Relaxed structures: Pd2Ni3

Films of Pd2Ni3 with (001) faces were cut to different thicknesses. Each has the bulk's composition, and bare surfaces. Indices refer to the conventional cell of the ordered crystal (Immm). On the cubic axes of the simpler crystal in which Ni and Pd aren't told apart, (001) is of the type {110}. The in-plane lattice was held at the bulk's, and all atoms relaxed.

The (001) surface of Pd2Ni3 (Immm), 6.6 Å film, spin-polarized, relaxed in PBEsol (GPAW):
5
Lattice="3.5114 0 0 0 2.6283 0 0 0 18.0673" pbc="T T F"
Pd 1.756 1.314 6.539
Ni 0 0 7.837
Ni 1.756 1.314 9.034
Ni 0 0 10.23
Pd 1.756 1.314 11.528

The (001) surface of Pd2Ni3 (Immm), 13.3 Å film, spin-polarized, relaxed in PBEsol (GPAW):
10
Lattice="3.5114 0 0 0 2.6283 0 0 0 24.6941" pbc="T T F"
Pd 1.756 1.314 6.522
Ni 0 0 7.842
Ni 1.756 1.314 9.025
Ni 0 0 10.231
Pd 1.756 1.314 11.56
Pd 0 0 13.134
Ni 1.756 1.314 14.463
Ni 0 0 15.669
Ni 1.756 1.314 16.852
Pd 0 0 18.172

The (001) surface of Pd2Ni3 (Immm), 19.9 Å film, spin-polarized, relaxed in PBEsol (GPAW):
15
Lattice="3.5114 0 0 0 2.6283 0 0 0 31.3209" pbc="T T F"
Pd 1.756 1.314 6.513
Ni 0 0 7.833
Ni 1.756 1.314 9.016
Ni 0 0 10.22
Pd 1.756 1.314 11.551
Pd 0 0 13.123
Ni 1.756 1.314 14.468
Ni 0 0 15.66
Ni 1.756 1.314 16.853
Pd 0 0 18.198
Pd 1.756 1.314 19.77
Ni 0 0 21.1
Ni 1.756 1.314 22.305
Ni 0 0 23.488
Pd 1.756 1.314 24.807
